Relaxed structures: SnHg3S4

Films of SnHg3S4 with (100) faces were cut to different thicknesses. Each has the bulk's composition, and bare surfaces. The in-plane lattice was held at the bulk's, and all atoms relaxed.

SnHg3S4 (I-42m), relaxed in r2SCAN:
{"group": "I-42m", "cell": {"a": 6.069, "c": 12.071}, "sites": [["Hg", "2a", 0, 0, 0], ["Hg", "4d", 0, 0.5, 0.25], ["S", "8i", 0.2364, 0.2364, 0.8687], ["Sn", "2b", 0, 0, 0.5]]}

The (100) surface of SnHg3S4 (I-42m), 6.0 Å film, relaxed in r2SCAN:
16
Lattice="12.0726 0 0 0 6.0695 0 0 0 18.847" pbc="T T F"
S 8.159 2.073 6.276
S 3.913 3.996 6.276
Hg 6.036 3.035 6.383
Sn 0 3.035 7.786
Hg 7.795 0.455 7.913
Hg 4.277 5.615 7.913
S 4.683 1.3 9.434
S 10.719 1.735 9.413
S 1.353 4.334 9.413
S 7.39 4.77 9.434
Hg 1.759 2.58 10.934
Hg 10.314 3.49 10.934
Sn 6.036 0 11.061
Hg 0 0 12.464
S 2.123 0.961 12.571
S 9.95 5.108 12.571

The (100) surface of SnHg3S4 (I-42m), 6.0 Å film, relaxed in PBEsol:
16
Lattice="11.9744 0 0 0 6.0108 0 0 0 18.847" pbc="T T F"
S 8.132 2.116 6.403
S 3.843 3.895 6.403
Hg 5.987 3.005 6.5
Sn 0 3.005 7.768
Hg 7.745 0.471 7.996
Hg 4.229 5.54 7.996
S 4.673 1.327 9.438
S 10.66 1.678 9.409
S 1.315 4.333 9.409
S 7.302 4.683 9.438
Hg 1.758 2.534 10.851
Hg 10.217 3.476 10.851
Sn 5.987 0 11.079
Hg 0 0 12.347
S 2.145 0.89 12.444
S 9.83 5.121 12.444

The (100) surface of SnHg3S4 (I-42m), 9.0 Å film, relaxed in r2SCAN:
24
Lattice="12.0726 0 0 0 6.0695 0 0 0 21.8528" pbc="T T F"
S 8.245 2.275 6.475
Hg 6.036 3.035 6.541
S 3.828 3.795 6.475
Sn 0 3.035 7.785
Hg 7.995 0.564 8.061
Hg 4.077 5.506 8.061
S 10.745 1.537 9.299
S 1.328 4.532 9.299
S 4.642 1.324 9.443
S 7.431 4.745 9.443
Hg 0 0 10.926
Sn 6.036 0 10.926
Hg 2.697 3.035 10.926
Hg 9.376 3.035 10.926
S 7.431 1.324 12.41
S 4.642 4.745 12.41
S 1.328 1.537 12.554
S 10.745 4.532 12.554
Hg 4.077 0.564 13.791
Hg 7.995 5.506 13.791
Sn 0 3.035 14.068
Hg 6.036 3.035 15.312
S 3.828 2.275 15.378
S 8.245 3.795 15.378

The (100) surface of SnHg3S4 (I-42m), 9.0 Å film, relaxed in PBEsol:
24
Lattice="11.9744 0 0 0 6.0108 0 0 0 21.8528" pbc="T T F"
S 8.216 2.335 6.597
S 3.758 3.676 6.597
Hg 5.987 3.005 6.66
Sn 0 3.005 7.846
Hg 8.001 0.589 8.147
Hg 3.973 5.422 8.147
S 4.588 1.336 9.446
S 10.617 1.524 9.359
S 1.357 4.486 9.359
S 7.387 4.675 9.446
Hg 0 0 10.926
Sn 5.987 0 10.926
Hg 2.775 3.005 10.926
Hg 9.2 3.005 10.926
S 7.387 1.336 12.407
S 4.588 4.675 12.407
S 1.357 1.524 12.494
S 10.617 4.486 12.494
Hg 3.973 0.589 13.706
Hg 8.001 5.422 13.706
Sn 0 3.005 14.007
Hg 5.987 3.005 15.193
S 3.758 2.335 15.256
S 8.216 3.676 15.256

The (100) surface of SnHg3S4 (I-42m), 12.0 Å film, relaxed in r2SCAN:
32
Lattice="12.0726 0 0 0 6.0695 0 0 0 24.8587" pbc="T T F"
S 8.252 2.289 6.702
S 3.821 3.78 6.702
Hg 6.036 3.035 6.8
Sn 0 3.035 8.054
Hg 7.991 0.589 8.288
Hg 4.082 5.481 8.288
S 4.673 1.263 9.626
S 10.686 1.71 9.64
S 1.386 4.359 9.64
S 7.4 4.807 9.626
Hg 2.712 2.492 10.898
Hg 9.361 3.578 10.898
Hg 0 0 11.086
Sn 6.036 0 11.508
S 7.762 2.039 12.195
S 4.311 4.031 12.195
S 1.726 0.996 12.664
S 10.347 5.074 12.664
Sn 0 3.035 13.351
Hg 6.036 3.035 13.773
Hg 8.748 0.543 13.961
Hg 3.325 5.526 13.961
S 4.65 1.324 15.219
S 10.709 1.772 15.233
S 1.363 4.298 15.233
S 7.423 4.745 15.219
Hg 1.955 2.446 16.571
Hg 10.118 3.624 16.571
Sn 6.036 0 16.805
Hg 0 0 18.059
S 2.216 0.746 18.156
S 9.857 5.324 18.156

The (100) surface of SnHg3S4 (I-42m), 12.0 Å film, relaxed in PBEsol:
32
Lattice="11.9744 0 0 0 6.0108 0 0 0 24.8587" pbc="T T F"
S 8.22 2.341 6.832
S 3.754 3.67 6.832
Hg 5.987 3.005 6.936
Sn 0 3.005 8.098
Hg 7.975 0.623 8.391
Hg 3.999 5.388 8.391
S 4.636 1.253 9.658
S 10.579 1.685 9.688
S 1.395 4.325 9.688
S 7.339 4.758 9.658
Hg 2.706 2.449 10.911
Hg 9.268 3.562 10.911
Hg 0 0 11.085
Sn 5.987 0 11.56
S 7.693 2.021 12.189
S 4.281 3.99 12.189
S 1.706 0.984 12.67
S 10.269 5.026 12.67
Sn 0 3.005 13.299
Hg 5.987 3.005 13.774
Hg 8.694 0.556 13.948
Hg 3.281 5.454 13.948
S 4.592 1.32 15.171
S 10.623 1.753 15.201
S 1.352 4.258 15.201
S 7.382 4.691 15.171
Hg 1.988 2.383 16.467
Hg 9.987 3.628 16.467
Sn 5.987 0 16.76
Hg 0 0 17.923
S 2.233 0.664 18.026
S 9.741 5.346 18.026

The (100) surface of SnHg3S4 (I-42m), 15.0 Å film, relaxed in r2SCAN:
40
Lattice="12.0726 0 0 0 6.0695 0 0 0 27.8645" pbc="T T F"
S 8.178 2.11 6.711
S 3.894 3.96 6.711
Hg 6.036 3.035 6.832
Sn 0 3.035 7.912
Hg 7.898 0.437 8.325
Hg 4.174 5.633 8.325
S 10.675 1.648 9.444
S 1.397 4.422 9.444
S 4.753 1.37 9.739
S 7.319 4.699 9.739
Hg 0 0 10.882
Hg 2.781 2.784 10.87
Hg 9.292 3.285 10.87
Sn 6.036 0 11.61
S 1.509 1.292 12.444
S 10.564 4.778 12.444
S 7.847 1.853 12.456
S 4.226 4.217 12.456
Hg 3.241 0 13.932
Hg 8.832 0 13.932
Sn 0 3.035 13.932
Hg 6.036 3.035 13.932
S 10.564 1.292 15.42
S 4.226 1.853 15.408
S 7.847 4.217 15.408
S 1.509 4.778 15.42
Sn 6.036 0 16.255
Hg 0 0 16.983
Hg 9.292 2.784 16.994
Hg 2.781 3.285 16.994
S 7.319 1.37 18.126
S 4.753 4.699 18.126
S 1.397 1.648 18.421
S 10.675 4.422 18.421
Hg 4.174 0.437 19.54
Hg 7.898 5.633 19.54
Sn 0 3.035 19.952
Hg 6.036 3.035 21.033
S 3.894 2.11 21.153
S 8.178 3.96 21.153

The (100) surface of SnHg3S4 (I-42m), 15.0 Å film, relaxed in PBEsol:
40
Lattice="11.9744 0 0 0 6.0108 0 0 0 27.8645" pbc="T T F"
S 8.149 2.151 6.838
S 3.825 3.86 6.838
Hg 5.987 3.005 6.958
Sn 0 3.005 7.978
Hg 7.871 0.457 8.419
Hg 4.103 5.554 8.419
S 10.56 1.62 9.504
S 1.414 4.391 9.504
S 4.728 1.375 9.765
S 7.246 4.636 9.765
Hg 0 0 10.898
Hg 2.791 2.736 10.888
Hg 9.183 3.274 10.888
Sn 5.987 0 11.658
S 1.496 1.284 12.457
S 7.78 1.836 12.481
S 4.195 4.175 12.481
S 10.478 4.727 12.457
Hg 3.195 0 13.932
Hg 8.78 0 13.932
Sn 0 3.005 13.932
Hg 5.987 3.005 13.932
S 10.478 1.284 15.408
S 4.195 1.836 15.384
S 7.78 4.175 15.384
S 1.496 4.727 15.408
Sn 5.987 0 16.207
Hg 0 0 16.966
Hg 9.183 2.736 16.977
Hg 2.791 3.274 16.977
S 7.246 1.375 18.1
S 4.728 4.636 18.1
S 1.414 1.62 18.361
S 10.56 4.391 18.361
Hg 4.103 0.457 19.446
Hg 7.871 5.554 19.446
Sn 0 3.005 19.887
Hg 5.987 3.005 20.906
S 3.825 2.151 21.026
S 8.149 3.86 21.026
